Relaxed structures: HfTiC2

Films of HfTiC2 with (10-10) faces were cut to different thicknesses. Each has the bulk's composition, and bare surfaces. Indices refer to the conventional cell of the ordered crystal (R-3m). On the cubic axes of the simpler crystal in which Ti and Hf aren't told apart, (10-10) is of the type {211}. The in-plane lattice was held at the bulk's, and all atoms relaxed.

The (10-10) surface of HfTiC2 (R-3m), 3.7 Å film, relaxed in PBE (VASP):
16
Lattice="15.5344 0 0 0 3.1878 0 0 0 15.7604" pbc="T T F"
Hf 4.607 1.594 6.71
C 13.599 0 6.825
C 6.071 0 6.872
Ti 12.284 1.594 6.882
C 2.304 1.594 7.048
Hf 0.06 1.594 7.183
C 10.062 1.594 7.192
Ti 7.894 1.594 7.438
Ti 2.462 0 8.322
C 0.295 0 8.569
Hf 10.296 0 8.577
C 8.052 0 8.713
Ti 13.607 0 8.878
C 4.285 1.594 8.889
C 12.292 1.594 8.935
Hf 5.749 0 9.05

The (10-10) surface of HfTiC2 (R-3m), 4.6 Å film, relaxed in PBE (VASP):
20
Lattice="15.5344 0 0 0 3.1878 0 0 0 16.6805" pbc="T T F"
Ti 13.269 1.594 6.328
C 8.735 1.594 6.486
Hf 10.093 0 6.898
C 14.282 0 7.078
C 1.897 1.594 7.083
Hf 4.984 1.594 7.124
C 11.662 1.594 7.561
C 6.266 0 7.666
Ti 2.636 0 8.002
Hf 0 1.594 8.34
Ti 7.767 1.594 8.34
Ti 12.898 0 8.678
C 9.268 0 9.014
C 3.873 1.594 9.12
C 1.253 0 9.602
Hf 10.551 1.594 9.557
C 13.637 1.594 9.597
Hf 5.442 0 9.782
C 6.8 1.594 10.195
Ti 2.266 1.594 10.352

The (10-10) surface of HfTiC2 (R-3m), 5.5 Å film, relaxed in PBE (VASP):
24
Lattice="15.5344 0 0 0 3.1878 0 0 0 17.6006" pbc="T T F"
C 1.843 1.594 6.643
Ti 12.895 1.594 6.674
C 8.908 1.594 6.799
Hf 5.219 1.594 6.875
C 14.041 0 7.132
Hf 10.181 0 7.385
Ti 2.642 0 7.514
C 6.367 0 7.648
Hf 0.067 1.594 7.948
C 11.678 1.594 8.273
Ti 7.791 1.594 8.412
C 3.942 1.594 8.57
C 1.236 0 9.031
Ti 12.921 0 9.189
C 9.034 0 9.328
Hf 5.111 0 9.653
C 14.346 1.594 9.953
Ti 2.536 1.594 10.086
Hf 10.531 1.594 10.216
C 6.671 1.594 10.468
Hf 15.494 0 10.726
C 11.805 0 10.801
Ti 7.817 0 10.926
C 3.335 0 10.958
